Relaxed structures: Cu3Ge

In Cu3Ge, every Ge atom was replaced by Si, Ga or Sn. Each began in the structure of Cu3Ge, and the atoms and the lattice relaxed within its symmetry.

Cu3Ge (Pm-3m), relaxed in optB88-vdW (VASP):
{"group": "Pm-3m", "cell": {"a": 3.73}, "sites": [["Cu", "3c", 0, 0.5, 0.5], ["Ge", "1a", 0, 0, 0]]}

Cu3Ge (Pm-3m), relaxed in mBEEF (VASP):
{"group": "Pm-3m", "cell": {"a": 3.672}, "sites": [["Cu", "3c", 0, 0.5, 0.5], ["Ge", "1a", 0, 0, 0]]}

Cu3Ge (Pm-3m), relaxed in r2SCAN+D3(BJ) (GPAW):
{"group": "Pm-3m", "cell": {"a": 3.655}, "sites": [["Cu", "3c", 0, 0.5, 0.5], ["Ge", "1a", 0, 0, 0]]}

Cu3Si (Pm-3m), relaxed in optB88-vdW (VASP):
{"group": "Pm-3m", "cell": {"a": 3.653}, "sites": [["Cu", "3c", 0, 0.5, 0.5], ["Si", "1a", 0, 0, 0]]}

Cu3Si (Pm-3m), relaxed in mBEEF (VASP):
{"group": "Pm-3m", "cell": {"a": 3.585}, "sites": [["Cu", "3c", 0, 0.5, 0.5], ["Si", "1a", 0, 0, 0]]}

Cu3Si (Pm-3m), relaxed in r2SCAN+D3(BJ) (GPAW):
{"group": "Pm-3m", "cell": {"a": 3.584}, "sites": [["Cu", "3c", 0, 0.5, 0.5], ["Si", "1a", 0, 0, 0]]}

Cu3Ga (Pm-3m), relaxed in optB88-vdW (VASP):
{"group": "Pm-3m", "cell": {"a": 3.699}, "sites": [["Cu", "3c", 0, 0.5, 0.5], ["Ga", "1a", 0, 0, 0]]}

Cu3Ga (Pm-3m), relaxed in r2SCAN+D3(BJ) (GPAW):
{"group": "Pm-3m", "cell": {"a": 3.635}, "sites": [["Cu", "3c", 0, 0.5, 0.5], ["Ga", "1a", 0, 0, 0]]}

Cu3Sn (Pm-3m), relaxed in optB88-vdW (VASP):
{"group": "Pm-3m", "cell": {"a": 3.885}, "sites": [["Cu", "3c", 0, 0.5, 0.5], ["Sn", "1a", 0, 0, 0]]}

Cu3Sn (Pm-3m), relaxed in mBEEF (VASP):
{"group": "Pm-3m", "cell": {"a": 3.797}, "sites": [["Cu", "3c", 0, 0.5, 0.5], ["Sn", "1a", 0, 0, 0]]}

Cu3Sn (Pm-3m), relaxed in r2SCAN+D3(BJ) (GPAW):
{"group": "Pm-3m", "cell": {"a": 3.807}, "sites": [["Cu", "3c", 0, 0.5, 0.5], ["Sn", "1a", 0, 0, 0]]}

Cu3Si (Pm-3m), held on the lattice of Cu3Ge, relaxed in r2SCAN (our DFT code):
{"group": "Pm-3m", "cell": {"a": 3.673}, "sites": [["Cu", "3c", 0, 0.5, 0.5], ["Si", "1a", 0, 0, 0]]}

Cu3Si (Pm-3m), held on the lattice of Cu3Ge, relaxed in PBEsol (our DFT code):
{"group": "Pm-3m", "cell": {"a": 3.659}, "sites": [["Cu", "3c", 0, 0.5, 0.5], ["Si", "1a", 0, 0, 0]]}

Cu3Si (Pm-3m), held on the lattice of Cu3Ge, relaxed in optB88-vdW (VASP):
{"group": "Pm-3m", "cell": {"a": 3.73}, "sites": [["Cu", "3c", 0, 0.5, 0.5], ["Si", "1a", 0, 0, 0]]}

Cu3Si (Pm-3m), held on the lattice of Cu3Ge, relaxed in mBEEF (VASP):
{"group": "Pm-3m", "cell": {"a": 3.672}, "sites": [["Cu", "3c", 0, 0.5, 0.5], ["Si", "1a", 0, 0, 0]]}

Cu3Si (Pm-3m), held on the lattice of Cu3Ge, relaxed in r2SCAN+D3(BJ) (GPAW):
{"group": "Pm-3m", "cell": {"a": 3.655}, "sites": [["Cu", "3c", 0, 0.5, 0.5], ["Si", "1a", 0, 0, 0]]}

Cu3Si (Pm-3m), held on the lattice of Cu3Ge, relaxed in HSE06 (our DFT code):
{"group": "Pm-3m", "cell": {"a": 3.709}, "sites": [["Cu", "3c", 0, 0.5, 0.5], ["Si", "1a", 0, 0, 0]]}
